Relaxed structures: MoAsBr

Hydrostatic pressure was applied to MoAsBr. The atoms and the lattice relaxed at each pressure.

MoAsBr (R3m), relaxed in LDA (VASP):
{"group": "R3m", "cell": {"a": 3.232, "c": 19.165}, "sites": [["As", "3a", 0, 0, 0.7568], ["Br", "3a", 0, 0, 0.5764], ["Mo", "3a", 0, 0, 0.0008]]}

MoAsBr (R3m), relaxed in r2SCAN+rVV10 (VASP):
{"group": "R3m", "cell": {"a": 3.29, "c": 19.864}, "sites": [["As", "3a", 0, 0, 0.246], ["Br", "3a", 0, 0, 0.4211], ["Mo", "3a", 0, 0, 0.9989]]}

MoAsBr (R3m), at 0.5 GPa, relaxed in PBE+D3(BJ) (GPAW):
{"group": "R3m", "cell": {"a": 3.254, "c": 19.205}, "sites": [["As", "3a", 0, 0, 0.2423], ["Br", "3a", 0, 0, 0.4248], ["Mo", "3a", 0, 0, 0.9989]]}

MoAsBr (R3m), at 0.5 GPa, relaxed in LDA (VASP):
{"group": "R3m", "cell": {"a": 3.227, "c": 19.056}, "sites": [["As", "3a", 0, 0, 0.7573], ["Br", "3a", 0, 0, 0.5758], ["Mo", "3a", 0, 0, 0.0008]]}

MoAsBr (R3m), at 0.5 GPa, relaxed in r2SCAN+rVV10 (VASP):
{"group": "R3m", "cell": {"a": 3.284, "c": 19.72}, "sites": [["As", "3a", 0, 0, 0.2454], ["Br", "3a", 0, 0, 0.4217], ["Mo", "3a", 0, 0, 0.9989]]}

MoAsBr (R3m), at 1 GPa, relaxed in PBE+D3(BJ) (GPAW):
{"group": "R3m", "cell": {"a": 3.248, "c": 19.109}, "sites": [["As", "3a", 0, 0, 0.2419], ["Br", "3a", 0, 0, 0.4253], ["Mo", "3a", 0, 0, 0.9989]]}

MoAsBr (R3m), at 1 GPa, relaxed in LDA (VASP):
{"group": "R3m", "cell": {"a": 3.222, "c": 18.957}, "sites": [["As", "3a", 0, 0, 0.7578], ["Br", "3a", 0, 0, 0.5753], ["Mo", "3a", 0, 0, 0.0009]]}

MoAsBr (R3m), at 1 GPa, relaxed in r2SCAN+rVV10 (VASP):
{"group": "R3m", "cell": {"a": 3.278, "c": 19.595}, "sites": [["As", "3a", 0, 0, 0.2448], ["Br", "3a", 0, 0, 0.4223], ["Mo", "3a", 0, 0, 0.9989]]}

MoAsBr (R3m), at 2 GPa, relaxed in PBE+D3(BJ) (GPAW):
{"group": "R3m", "cell": {"a": 3.237, "c": 18.942}, "sites": [["As", "3a", 0, 0, 0.2411], ["Br", "3a", 0, 0, 0.4261], ["Mo", "3a", 0, 0, 0.9988]]}

MoAsBr (R3m), at 2 GPa, relaxed in LDA (VASP):
{"group": "R3m", "cell": {"a": 3.212, "c": 18.793}, "sites": [["As", "3a", 0, 0, 0.2414], ["Br", "3a", 0, 0, 0.4255], ["Mo", "3a", 0, 0, 0.999]]}

MoAsBr (R3m), at 2 GPa, relaxed in r2SCAN+rVV10 (VASP):
{"group": "R3m", "cell": {"a": 3.267, "c": 19.382}, "sites": [["As", "3a", 0, 0, 0.7561], ["Br", "3a", 0, 0, 0.5767], ["Mo", "3a", 0, 0, 0.0012]]}
